Relaxed structures: Ni2AuIn4

The outermost plane of In on both faces of a (10-11) film of Ni2AuIn4 was replaced by Ag, Sn or Bi. The film has 14 atoms in its cell. They relaxed, at the in-plane lattice that an earlier step gave it.

A (10-11) film of Ni2AuIn4, about 7 Å thick (on the ordered crystal's own axes), relaxed in PBEsol:
14
Lattice="9.3055 0 0 -0.934 4.0633 0 0 0 19.368" pbc="T T F"
In 6.626 3.662 6.833
In 3.229 0.742 7.091
Ni 5.855 1.346 7.591
Au 8.457 1.944 7.941
Ni 1.651 2.518 8.198
In 4.227 3.111 8.634
In 0.911 0.209 9.249
In 6.527 1.5 10.119
In 2.276 2.662 10.734
Ni 4.853 3.255 11.17
Au 7.352 3.829 11.427
Ni 1.583 0.364 11.777
In 4.208 0.967 12.277
In -0.123 2.111 12.535

A (10-11) film of Ni2AuIn4, about 7 Å thick (on the ordered crystal's own axes), relaxed in r2SCAN:
14
Lattice="9.3055 0 0 -0.934 4.0633 0 0 0 19.368" pbc="T T F"
In 6.621 3.661 6.76
In 3.233 0.743 7.036
Ni 5.862 1.348 7.567
Au 8.46 1.945 7.911
Ni 1.658 2.52 8.179
In 4.232 3.112 8.629
In 0.921 0.212 9.253
In 6.516 1.498 10.115
In 2.271 2.661 10.739
Ni 4.845 3.253 11.189
Au 7.349 3.828 11.457
Ni 1.575 0.362 11.801
In 4.204 0.966 12.332
In -0.118 2.112 12.608

A (10-11) film of Ni2AuIn4, about 7 Å thick (on the ordered crystal's own axes), with Ag for the outermost In, relaxed in PBEsol:
14
Lattice="9.3055 0 0 -0.934 4.0633 0 0 0 18.7016" pbc="T T F"
Ag 6.577 3.651 6.588
In 3.252 0.748 6.913
Ni 5.825 1.339 7.339
Au 8.395 1.93 7.644
Ni 1.616 2.511 7.869
In 4.305 3.129 8.295
In 0.848 0.195 8.879
In 6.589 1.515 9.823
In 2.199 2.644 10.407
Ni 4.887 3.262 10.832
Au 7.414 3.843 11.058
Ni 1.613 0.371 11.362
In 4.185 0.962 11.788
Ag -0.073 2.122 12.114

A (10-11) film of Ni2AuIn4, about 7 Å thick (on the ordered crystal's own axes), with Ag for the outermost In, relaxed in r2SCAN:
14
Lattice="9.3055 0 0 -0.934 4.0633 0 0 0 18.7016" pbc="T T F"
Ag 6.575 3.65 6.476
In 3.26 0.749 6.794
Ni 5.83 1.34 7.313
Au 8.389 1.928 7.647
Ni 1.633 2.514 7.835
In 4.294 3.126 8.281
In 0.896 0.206 8.881
In 6.541 1.504 9.82
In 2.21 2.647 10.421
Ni 4.87 3.258 10.867
Au 7.42 3.845 11.055
Ni 1.607 0.369 11.389
In 4.177 0.96 11.907
Ag -0.072 2.123 12.225

A (10-11) film of Ni2AuIn4, about 7 Å thick (on the ordered crystal's own axes), with Sn for the outermost In, relaxed in PBEsol:
14
Lattice="9.3055 0 0 -0.934 4.0633 0 0 0 18.7016" pbc="T T F"
Sn 6.533 3.641 6.486
In 3.283 0.755 6.75
Ni 5.873 1.35 7.284
Au 8.441 1.94 7.636
Ni 1.654 2.519 7.832
In 4.229 3.111 8.32
In 0.926 0.213 8.878
In 6.512 1.497 9.823
In 2.275 2.662 10.381
Ni 4.849 3.254 10.87
Au 7.368 3.833 11.066
Ni 1.564 0.36 11.418
In 4.155 0.955 11.952
Sn -0.029 2.132 12.216

A (10-11) film of Ni2AuIn4, about 7 Å thick (on the ordered crystal's own axes), with Sn for the outermost In, relaxed in r2SCAN:
14
Lattice="9.3055 0 0 -0.934 4.0633 0 0 0 18.7016" pbc="T T F"
Sn 6.5 3.633 6.408
In 3.291 0.757 6.702
Ni 5.881 1.352 7.267
Au 8.439 1.94 7.613
Ni 1.66 2.521 7.816
In 4.232 3.112 8.315
In 0.938 0.216 8.876
In 6.499 1.494 9.826
In 2.271 2.661 10.387
Ni 4.844 3.252 10.886
Au 7.37 3.833 11.088
Ni 1.557 0.358 11.434
In 4.146 0.953 11.999
Sn 0.004 2.14 12.294

A (10-11) film of Ni2AuIn4, about 7 Å thick (on the ordered crystal's own axes), with Bi for the outermost In, relaxed in PBEsol:
14
Lattice="9.3055 0 0 -0.934 4.0633 0 0 0 18.7016" pbc="T T F"
Bi 6.43 3.617 6.193
In 3.279 0.754 6.847
Ni 5.863 1.348 7.316
Au 8.405 1.932 7.63
Ni 1.641 2.516 7.832
In 4.277 3.122 8.334
In 0.861 0.198 8.837
In 6.577 1.512 9.864
In 2.226 2.651 10.367
Ni 4.863 3.257 10.87
Au 7.404 3.841 11.071
Ni 1.574 0.362 11.386
In 4.159 0.956 11.854
Bi 0.073 2.156 12.508

A (10-11) film of Ni2AuIn4, about 7 Å thick (on the ordered crystal's own axes), with Bi for the outermost In, relaxed in r2SCAN:
14
Lattice="9.3055 0 0 -0.934 4.0633 0 0 0 18.7016" pbc="T T F"
Bi 6.387 3.607 6.128
In 3.278 0.754 6.789
Ni 5.87 1.349 7.285
Au 8.41 1.933 7.616
Ni 1.655 2.519 7.828
In 4.273 3.121 8.32
In 0.877 0.201 8.84
In 6.561 1.508 9.862
In 2.23 2.652 10.381
Ni 4.849 3.254 10.874
Au 7.399 3.84 11.086
Ni 1.568 0.36 11.417
In 4.159 0.956 11.913
Bi 0.117 2.166 12.574
